CaBaZr2O6 (P4mm)

CaBaZr2O6 was built from CaPbTi2O6 (P4/mmm; itself made from PbTiO3 by substitution) by replacing Pb by Ba, then replacing Ti by Zr, then relaxing it anew from a structure of space group P4mm.

How was it computed?
We optimised the atoms and lattice with plane-wave PBE in VASP, keeping the symmetry. We then ran the hybrid PBE0@PBE (GPAW) and r2SCAN (VASP) on the result. For comparison we relaxed it with the machine-learned potential SevenNet-l3i5.

Computing times, on virtual CPUs of a shared server
Method | k-points | One run
PBE (VASP) | 6×6×3 | not given
r2SCAN (VASP) | 6×6×3 | not given
PBE0@PBE (GPAW) | 4×4×2 | 3.5 min on 4 CPUs
SevenNet-l3i5 | n/a | under 1 s on 1 CPU
One run is the wall time to compute the 10-atom cell from scratch, at fixed geometry with those k-points, plus any analysis of its bands, orbitals and charges, which differs between methods.

A machine-learned potential finds that this structure, once disturbed, distorts and gains at least 44 meV per atom.

Where are the atoms?
The crystal is tetragonal, P4mm (No. 99), with a = 4.167 Å, c = 8.547 Å. Its sites are O 2c (0, 1/2, 0.220), 2c (0, 1/2, 0.738), 1b (1/2, 1/2, 0.996), 1b (1/2, 1/2, 0.487); Ca 1a (0, 0, 0.046); Zr 1b (1/2, 1/2, 0.249), 1b (1/2, 1/2, 0.763); Ba 1a (0, 0, 0.522). Ba has 8 O at 2.78 to 2.96 Å; Ca has 4 O at 2.56 Å; Zr has 6 O at 1.99 to 2.35 Å.

What is known of its stability?
At 0 K, SevenNet-l3i5 finds it unstable, with imaginary vibration at the zone centre (down to 66i cm⁻¹). In PBE another structure, of space group Amm2, lies 22 meV/atom lower.

What does the calculation predict?
Property | PBE | PBE0@PBE | SevenNet-l3i5 | r2SCAN
Band gap (eV) | 2.96 | 5.61 | n/a | 3.47
Formation energy (eV/atom) | −3.231 | n/a | −3.158 | n/a
Volume per atom (Å³) | 14.84 | n/a | 15.09 | n/a

In PBE the gap is indirect; the valence edge is mainly O p; the conduction edge is mainly Zr d.